Relaxed structures: Si5C3Ge2

The amount of Al in Si5C3Ge2 was varied, by putting it in place of one Si atom (site 3 of 3) in cells of 30 and 10 atoms. In each cell the atoms and the lattice relaxed.

Si5C3Ge2 (C2), relaxed in PBEsol (VASP):
{"group": "C2", "cell": {"a": 10.568, "b": 4.815, "c": 7.535, "beta": 133.91}, "sites": [["C", "2a", 0, 0.7961, 0], ["C", "4c", 0.1153, 0.2985, 0.8242], ["Ge", "4c", 0.1954, 0.7989, 0.6018], ["Si", "2b", 0, 0.1431, 0.5], ["Si", "4c", 0.0581, 0.5447, 0.2456], ["Si", "4c", 0.1862, 0.0133, 0.0637]]}

Al substituting for Si (site 3 of 3) in Si5C3Ge2 (C2), 6.67% Al, relaxed in PBEsol (VASP):
30
Lattice="-5.2271 0 5.4639 5.2517 0 5.4895 -5.2394 7.2479 -0.0128" pbc="T T T"
Si -0.664 2.627 1.344
Ge -4.045 3.817 2.194
Si -2.614 0.686 2.732
Al -2.614 5.733 2.732
Ge -1.182 3.817 3.27
Ge -6.322 6.259 3.257
Si -4.563 2.627 4.12
Si 0.692 0.204 4.168
C -3.111 1.443 4.496
C -3.123 6.294 4.624
Si -1.6 2.476 5.129
Si -6.85 4.897 5.073
Si 3.621 0.066 5.171
C 0.012 1.43 5.477
C -5.227 3.831 5.464
C 0.012 6.265 5.477
Si -3.597 0.066 5.782
Si 1.625 2.476 5.825
Si -3.604 4.897 5.855
C -7.332 6.294 6.304
C -2.082 3.846 6.449
C 3.136 1.443 6.458
Si -0.667 0.204 6.786
Si -0.61 5.056 6.819
Ge -4.099 1.412 7.657
Ge -4.132 6.259 7.67
Si -2.601 3.107 8.209
Ge -1.104 1.412 8.76
Si -4.593 5.056 9.598
C -3.12 3.846 9.968

Al substituting for Si (site 3 of 3) in Si5C3Ge2 (C2), 20% Al, relaxed in PBEsol (VASP):
10
Lattice="0 -4.8514 0 -5.1093 2.4257 0.1138 0.1225 2.4257 -5.5782" pbc="T T T"
Si -3.392 0.054 -5.146
C -1.868 -0.984 -4.659
Si -0.47 0.218 -4.227
Ge -3.81 1.328 -3.176
Al -2.493 -1.441 -2.732
Ge -1.176 1.328 -2.288
Si -4.517 0.218 -1.237
C -3.119 -0.984 -0.806
Si -1.595 0.054 -0.318
C 0 -1.003 0
